Orthorhombic HfFeZn2Ag2 from first principles

HfFeZn2Ag2 was modelled from HfFeZn4 (F-43m) by making a 1 + 1 superlattice of Zn and Ag (001) planes.

How was it computed?
The geometry is from PBEsol (our DFT code, 420 eV cutoff) under symmetry constraints. Values from the hybrid HSE06 (our DFT code) and the machine-learned potential SevenNet-0 follow a separate relaxation.

Computing times, on virtual CPUs of a shared AMD EPYC server
Method | k-points | One run
PBEsol (our DFT code) | 9×9×9 | 2.4 min on 1 CPU
MGGAC (VASP) | 9×9×9 | not given
r2SCAN (our DFT code) | 9×9×9 | 2.5 min on 1 CPU
HISS (our DFT code) | 9×9×9 | 2.6 min on 16 CPUs
HSE06 (our DFT code) | 9×9×9 | 3.6 min on 16 CPUs
SevenNet-0 | n/a | under 1 s on 1 CPU
PBEsol+DMFT (w2dynamics) | 8×8×8 | not given
One run is the wall time to compute the 6-atom cell from scratch, at fixed geometry with those k-points, plus any analysis of its bands, orbitals and charges, which differs between methods. DMFT's k-points and times are for primitive cells, which can have fewer atoms, and one run covers its bands and all the iterations of its loop.

A machine-learned potential finds that this structure, once disturbed, distorts and gains at least 65 meV per atom. HSE06 tends to make a metal's bands too wide and its moments too large, so a GGA is often nearer to measurement. Bulk HfFeZn2Ag2 (1 + 1 superlattice) was computed with parallel spins. At its relaxed geometry under PBEsol, the lower of two antiparallel starts ends about 70 meV per magnetic atom higher, and no other order was tried.

Where are the atoms?
The crystal is orthorhombic (Imm2). Its primitive cell in extended XYZ format, in Å:
6
Lattice="5.0044 0 0 0 5.2653 0 2.5022 2.6326 3.5572" pbc="T T T"
Fe 2.502 5.265 1.833
Ag 5.004 3.95 2.664
Ag 5.004 6.581 2.664
Zn 3.757 2.633 0.86
Zn 1.248 2.633 0.86
Hf 5.004 5.265 0.011

What is known of its stability?
At 0 K, PBEsol finds no imaginary vibration at the zone centre, though SevenNet-0 finds it unstable against strain. In PBEsol it is unstable against its elements.

What does the calculation predict?
Formation energy (eV/atom): PBEsol gives 0.093, HSE06 gives 0.076, SevenNet-0 gives 0.064
Spin moment per atom (μB): PBEsol gives 0.29, HSE06 gives 0.34
Volume per atom (Å³): PBEsol gives 15.62, HSE06 gives 16.73, SevenNet-0 gives 16.77
Bulk modulus (GPa): PBEsol gives 133

It has no band gap in PBEsol. It has none in HISS or HSE06 either. Local-orbital PBEsol in the program CP2K has no result, as it failed a test of convergence. Dynamical mean-field theory (PBEsol+DMFT in w2dynamics; U = 6.6 eV and J = 0.82 eV on Fe d) describes the paramagnet at 600 K. Such results depend on U and J. The paramagnet is a metal whose carriers scatter strongly off the large moments of Fe, so no mass enhancement is given. It has unscreened d moments of up to 2.0 μB.